Relaxed structures: CdSn3O4

In CdSn3O4, one O atom in 16 (site 1 of 4) was replaced by N or F. All runs used one cell of 32 atoms, in which the atoms and the lattice relaxed.

CdSn3O4 (P21/m), relaxed in r2SCAN+D3(BJ):
{"group": "P2_1/m", "cell": {"a": 7.355, "b": 4.019, "c": 9.399, "beta": 91.98}, "sites": [["Cd", "2e", 0.1193, 0.25, 0.9033], ["O", "2e", 0.1175, 0.75, 0.48], ["O", "2e", 0.1479, 0.75, 0.9826], ["O", "2e", 0.3702, 0.25, 0.4967], ["O", "2e", 0.395, 0.25, 0.0234], ["Sn", "2e", 0.113, 0.25, 0.3744], ["Sn", "2e", 0.3752, 0.75, 0.6161], ["Sn", "2e", 0.3847, 0.75, 0.1146]]}

CdSn3O4 (P21/m), relaxed in rVV10:
{"group": "P2_1/m", "cell": {"a": 7.457, "b": 4.164, "c": 9.628, "beta": 92.84}, "sites": [["Cd", "2e", 0.1133, 0.25, 0.9027], ["O", "2e", 0.1182, 0.75, 0.4806], ["O", "2e", 0.1437, 0.75, 0.9656], ["O", "2e", 0.3707, 0.25, 0.5019], ["O", "2e", 0.3914, 0.25, 0.0204], ["Sn", "2e", 0.1121, 0.25, 0.3769], ["Sn", "2e", 0.3782, 0.75, 0.616], ["Sn", "2e", 0.3809, 0.75, 0.1094]]}

N substituting for O (site 1 of 4) in CdSn3O4 (P21/m), 1 in 16, relaxed in r2SCAN+D3(BJ):
32
Lattice="0 -8.1245 0 7.3047 -4.0622 -0.1558 -0.1901 4.0622 9.3764" pbc="T T T"
O 2.931 -9.176 0.211
O 6.21 -9.099 0.164
O 6.21 -5.119 0.164
O 2.931 -5.042 0.211
Cd 6.575 -11.171 0.659
Cd 6.448 -7.109 0.838
Sn 2.705 -7.109 0.866
Sn 2.812 -3.047 1.009
Sn 4.443 -5.093 3.487
Sn 0.739 -5.04 3.527
Sn 0.739 -1.053 3.527
Sn 4.443 -1.001 3.487
O 0.733 1.016 4.459
O 4.465 -7.109 4.597
O 2.585 -5.09 4.641
O 0.759 -3.047 4.573
O 4.511 -3.047 4.56
O 2.585 -1.003 4.641
O 6.324 -9.134 4.725
O 6.324 -5.084 4.725
Sn 2.605 -7.109 5.72
Sn 6.339 -3.047 5.69
Sn 6.305 -7.109 5.763
Sn 2.657 -3.047 5.768
Sn 4.368 -5.083 8.275
Sn 4.368 -1.01 8.275
Cd 0.694 -0.982 8.415
Cd 0.694 3.013 8.415
N 0.907 -3.047 8.872
O 4.224 -3.047 9.041
O 0.912 1.016 9.141
O 4.283 1.016 9.087

N substituting for O (site 1 of 4) in CdSn3O4 (P21/m), 1 in 16, relaxed in rVV10:
32
Lattice="0 -8.3586 0 7.4697 -4.1793 -0.169 -0.209 4.1793 9.4856" pbc="T T T"
O 2.969 -9.439 0.169
O 2.969 -5.189 0.169
O 6.364 -9.365 0.264
O 6.364 -5.263 0.264
Cd 6.732 -11.493 0.69
Sn 2.754 -7.314 0.848
Cd 6.61 -7.314 0.815
Sn 2.835 -3.134 0.995
Sn 4.531 -5.235 3.511
Sn 4.531 -1.034 3.511
Sn 0.763 -5.197 3.571
Sn 0.763 -1.072 3.571
O 0.757 1.045 4.529
O 4.561 -7.314 4.605
O 0.773 -3.134 4.62
O 4.604 -3.134 4.581
O 2.639 -5.232 4.73
O 2.639 -1.037 4.73
O 6.458 -9.398 4.752
O 6.458 -5.23 4.752
Sn 6.469 -3.134 5.741
Sn 2.673 -7.314 5.796
Sn 6.442 -7.314 5.798
Sn 2.708 -3.134 5.835
Sn 4.484 -5.239 8.387
Sn 4.484 -1.03 8.387
Cd 0.678 -1.024 8.5
Cd 0.678 3.114 8.5
N 0.88 -3.134 8.939
O 4.321 -3.134 9.149
O 0.892 1.045 9.131
O 4.388 1.045 9.23

F substituting for O (site 1 of 4) in CdSn3O4 (P21/m), 1 in 16, relaxed in r2SCAN+D3(BJ):
32
Lattice="0 -7.3925 0 7.788 -3.6962 -0.0072 -0.0116 3.6962 9.5248" pbc="T T T"
O 2.966 -8.099 0.037
O 2.966 -4.838 0.037
O 4.986 -6.468 0.099
Cd 7.101 -6.468 0.796
Sn 2.791 -2.772 0.934
F 0.969 -6.468 0.998
Cd 6.411 -2.772 1.25
Sn 3.224 -6.468 1.297
Sn 0.918 -4.542 3.547
Sn 0.918 -1.002 3.547
Sn 4.893 -4.549 3.61
Sn 4.893 -0.995 3.61
O 2.918 -4.552 4.616
O 2.918 -0.992 4.616
O 0.986 0.924 4.593
O 4.846 -6.468 4.685
O 6.806 -8.313 4.758
O 6.806 -4.624 4.758
O 0.934 -2.772 4.833
O 4.895 -2.772 4.893
Sn 2.892 -6.468 5.769
Sn 6.779 -6.468 5.936
Sn 2.903 -2.772 5.909
Sn 6.861 -2.772 5.931
Sn 4.878 -4.566 8.407
Sn 4.878 -0.978 8.407
Cd 0.951 -4.294 8.547
Cd 0.951 -1.251 8.547
O 1.183 0.924 9.156
O 4.548 0.924 9.339
O 6.728 -4.78 9.411
O 6.728 -0.764 9.411

F substituting for O (site 1 of 4) in CdSn3O4 (P21/m), 1 in 16, relaxed in rVV10:
32
Lattice="0 -7.5934 0 7.9943 -3.7967 0.0323 0.0366 3.7967 9.7388" pbc="T T T"
O 3.007 -8.306 0.052
O 5.101 -6.644 0.098
O 3.007 -4.982 0.052
Cd 7.255 -6.644 0.75
Sn 2.824 -2.848 0.962
F 0.936 -6.644 1.153
Sn 3.31 -6.644 1.348
Cd 6.556 -2.848 1.272
Sn 0.997 -4.688 3.635
Sn 0.997 -1.007 3.635
Sn 5.08 -4.669 3.732
Sn 5.08 -1.026 3.732
O 3.05 -4.681 4.739
O 3.05 -1.014 4.739
O 5.03 -6.644 4.8
O 1.063 0.949 4.757
O 7.026 -8.55 4.887
O 7.026 -4.739 4.887
O 1 -2.848 4.938
O 5.064 -2.848 5.033
Sn 3.018 -6.644 5.921
Sn 3.001 -2.848 6.028
Sn 7.011 -6.644 6.075
Sn 7.092 -2.848 6.094
Sn 5.025 -4.702 8.606
Sn 5.025 -0.993 8.606
Cd 1.017 -4.387 8.793
Cd 1.017 -1.308 8.793
O 1.248 0.949 9.323
O 6.943 -4.915 9.65
O 6.943 -0.78 9.65
O 4.697 0.949 9.593
